Relaxed structures: Pd2CuAs

In Pd2CuAs, every Pd atom was replaced by Zn or Pt. Each began in the structure of Pd2CuAs, and the atoms and the lattice relaxed within its symmetry.

Pd2CuAs (Fm-3m), relaxed in LDA (Quantum ESPRESSO):
{"group": "Fm-3m", "cell": {"a": 6.033}, "sites": [["As", "4b", 0, 0, 0.5], ["Cu", "4a", 0, 0, 0], ["Pd", "8c", 0.25, 0.25, 0.25]]}

Pd2CuAs (Fm-3m), relaxed in r2SCAN-L (VASP):
{"group": "Fm-3m", "cell": {"a": 6.177}, "sites": [["As", "4b", 0, 0, 0.5], ["Cu", "4a", 0, 0, 0], ["Pd", "8c", 0.25, 0.25, 0.25]]}

Pd2CuAs (Fm-3m), relaxed in SCAN (VASP):
{"group": "Fm-3m", "cell": {"a": 6.089}, "sites": [["As", "4b", 0, 0, 0.5], ["Cu", "4a", 0, 0, 0], ["Pd", "8c", 0.25, 0.25, 0.25]]}

Pd2CuAs (Fm-3m), relaxed in HISS+SOC (our DFT code):
{"group": "Fm-3m", "cell": {"a": 6.11}, "sites": [["As", "4b", 0, 0, 0.5], ["Cu", "4a", 0, 0, 0], ["Pd", "8c", 0.25, 0.25, 0.25]]}

Zn2CuAs (Fm-3m), unstable to distortion according to a learned potential, relaxed in PBEsol (our DFT code):
{"group": "Fm-3m", "cell": {"a": 6.213}, "sites": [["As", "4b", 0, 0, 0.5], ["Cu", "4a", 0, 0, 0], ["Zn", "8c", 0.25, 0.25, 0.25]]}

Zn2CuAs (Fm-3m), unstable to distortion according to a learned potential, relaxed in LDA (Quantum ESPRESSO):
{"group": "Fm-3m", "cell": {"a": 6.135}, "sites": [["As", "4b", 0, 0, 0.5], ["Cu", "4a", 0, 0, 0], ["Zn", "8c", 0.25, 0.25, 0.25]]}

Zn2CuAs (Fm-3m), unstable to distortion according to a learned potential, relaxed in r2SCAN-L (VASP):
{"group": "Fm-3m", "cell": {"a": 6.298}, "sites": [["As", "4b", 0, 0, 0.5], ["Cu", "4a", 0, 0, 0], ["Zn", "8c", 0.25, 0.25, 0.25]]}

Zn2CuAs (Fm-3m), unstable to distortion according to a learned potential, relaxed in SCAN (VASP):
{"group": "Fm-3m", "cell": {"a": 6.198}, "sites": [["As", "4b", 0, 0, 0.5], ["Cu", "4a", 0, 0, 0], ["Zn", "8c", 0.25, 0.25, 0.25]]}

Zn2CuAs (Fm-3m), unstable to distortion according to a learned potential, relaxed in HISS+SOC (our DFT code):
{"group": "Fm-3m", "cell": {"a": 6.319}, "sites": [["As", "4b", 0, 0, 0.5], ["Cu", "4a", 0, 0, 0], ["Zn", "8c", 0.25, 0.25, 0.25]]}

Zn2CuAs (Fm-3m), unstable to distortion according to a learned potential, relaxed in HSE06 (our DFT code):
{"group": "Fm-3m", "cell": {"a": 6.336}, "sites": [["As", "4b", 0, 0, 0.5], ["Cu", "4a", 0, 0, 0], ["Zn", "8c", 0.25, 0.25, 0.25]]}

Pt2CuAs (Fm-3m), relaxed in PBEsol (our DFT code):
{"group": "Fm-3m", "cell": {"a": 6.138}, "sites": [["As", "4b", 0, 0, 0.5], ["Cu", "4a", 0, 0, 0], ["Pt", "8c", 0.25, 0.25, 0.25]]}

Pt2CuAs (Fm-3m), relaxed in LDA (Quantum ESPRESSO):
{"group": "Fm-3m", "cell": {"a": 6.093}, "sites": [["As", "4b", 0, 0, 0.5], ["Cu", "4a", 0, 0, 0], ["Pt", "8c", 0.25, 0.25, 0.25]]}

Pt2CuAs (Fm-3m), relaxed in r2SCAN-L (VASP):
{"group": "Fm-3m", "cell": {"a": 6.234}, "sites": [["As", "4b", 0, 0, 0.5], ["Cu", "4a", 0, 0, 0], ["Pt", "8c", 0.25, 0.25, 0.25]]}

Pt2CuAs (Fm-3m), relaxed in SCAN (VASP):
{"group": "Fm-3m", "cell": {"a": 6.12}, "sites": [["As", "4b", 0, 0, 0.5], ["Cu", "4a", 0, 0, 0], ["Pt", "8c", 0.25, 0.25, 0.25]]}

Pt2CuAs (Fm-3m), relaxed in HISS+SOC (our DFT code):
{"group": "Fm-3m", "cell": {"a": 6.14}, "sites": [["As", "4b", 0, 0, 0.5], ["Cu", "4a", 0, 0, 0], ["Pt", "8c", 0.25, 0.25, 0.25]]}

Pt2CuAs (Fm-3m), relaxed in HSE06 (our DFT code):
{"group": "Fm-3m", "cell": {"a": 6.165}, "sites": [["As", "4b", 0, 0, 0.5], ["Cu", "4a", 0, 0, 0], ["Pt", "8c", 0.25, 0.25, 0.25]]}
